Relaxed structures: LaOF

A uniaxial stress strained LaOF along [110]. Positive strain is tensile. The atoms and the rest of the lattice relaxed, so that the only stress is the imposed one.

LaOF (P4/nmm), relaxed in PBEsol (VASP):
{"group": "P4/nmm", "origin": 2, "cell": {"a": 4.037, "c": 5.773}, "sites": [["F", "2a", 0.25, 0.75, 0], ["La", "2c", 0.25, 0.25, 0.2838], ["O", "2b", 0.25, 0.75, 0.5]]}

LaOF (P4/nmm), relaxed in revPBE (Quantum ESPRESSO):
{"group": "P4/nmm", "origin": 2, "cell": {"a": 4.127, "c": 5.917}, "sites": [["F", "2a", 0.25, 0.75, 0], ["La", "2c", 0.25, 0.25, 0.2875], ["O", "2b", 0.25, 0.75, 0.5]]}

LaOF (P4/nmm), relaxed in PBE+D3 (SIESTA):
{"group": "P4/nmm", "origin": 2, "cell": {"a": 4.084, "c": 5.846}, "sites": [["F", "2a", 0.25, 0.75, 0], ["La", "2c", 0.25, 0.25, 0.2841], ["O", "2b", 0.25, 0.75, 0.5]]}

LaOF (P4/nmm), -1.2% uniaxial strain along [110], relaxed in PBEsol (VASP):
{"group": "Cmme", "cell": {"a": 5.641, "b": 5.725, "c": 5.793}, "sites": [["F", "4a", 0.25, 0, 0], ["La", "4g", 0, 0.25, 0.2835], ["O", "4b", 0.25, 0, 0.5]]}

LaOF (P4/nmm), -1.2% uniaxial strain along [110], relaxed in PBE+D3 (SIESTA):
{"group": "Cmme", "cell": {"a": 5.706, "b": 5.787, "c": 5.868}, "sites": [["F", "4a", 0.25, 0, 0], ["La", "4g", 0, 0.25, 0.2838], ["O", "4b", 0.25, 0, 0.5]]}

LaOF (P4/nmm), -2.4% uniaxial strain along [110], relaxed in PBEsol (VASP):
{"group": "Cmme", "cell": {"a": 5.573, "b": 5.74, "c": 5.813}, "sites": [["F", "4a", 0.25, 0, 0], ["La", "4g", 0, 0.25, 0.2832], ["O", "4b", 0.25, 0, 0.5]]}

LaOF (P4/nmm), -2.4% uniaxial strain along [110], relaxed in PBE+D3 (SIESTA):
{"group": "Cmme", "cell": {"a": 5.637, "b": 5.802, "c": 5.888}, "sites": [["F", "4a", 0.25, 0, 0], ["La", "4g", 0, 0.25, 0.2835], ["O", "4b", 0.25, 0, 0.5]]}

LaOF (P4/nmm), -3.6% uniaxial strain along [110], relaxed in PBEsol (VASP):
{"group": "Cmme", "cell": {"a": 5.504, "b": 5.756, "c": 5.834}, "sites": [["F", "4a", 0.25, 0, 0], ["La", "4g", 0, 0.25, 0.2829], ["O", "4b", 0.25, 0, 0.5]]}

LaOF (P4/nmm), -3.6% uniaxial strain along [110], relaxed in revPBE (Quantum ESPRESSO):
{"group": "Cmme", "cell": {"a": 5.626, "b": 5.877, "c": 5.972}, "sites": [["F", "4a", 0.25, 0, 0], ["La", "4g", 0, 0.25, 0.2863], ["O", "4b", 0.25, 0, 0.5]]}

LaOF (P4/nmm), -3.6% uniaxial strain along [110], relaxed in PBE+D3 (SIESTA):
{"group": "Cmme", "cell": {"a": 5.567, "b": 5.819, "c": 5.907}, "sites": [["F", "4a", 0.25, 0, 0], ["La", "4g", 0, 0.25, 0.2831], ["O", "4b", 0.25, 0, 0.5]]}

LaOF (P4/nmm), -3.6% uniaxial strain along [110], other dimensions held, relaxed in PBEsol (VASP):
{"group": "Cmme", "cell": {"a": 5.504, "b": 5.71, "c": 5.773}, "sites": [["F", "4a", 0.25, 0, 0], ["La", "4g", 0, 0.25, 0.2818], ["O", "4b", 0.25, 0, 0.5]]}

LaOF (P4/nmm), -3.6% uniaxial strain along [110], other dimensions held, relaxed in PBE+D3 (SIESTA):
{"group": "Cmme", "cell": {"a": 5.567, "b": 5.775, "c": 5.846}, "sites": [["F", "4a", 0.25, 0, 0], ["La", "4g", 0, 0.25, 0.282], ["O", "4b", 0.25, 0, 0.5]]}
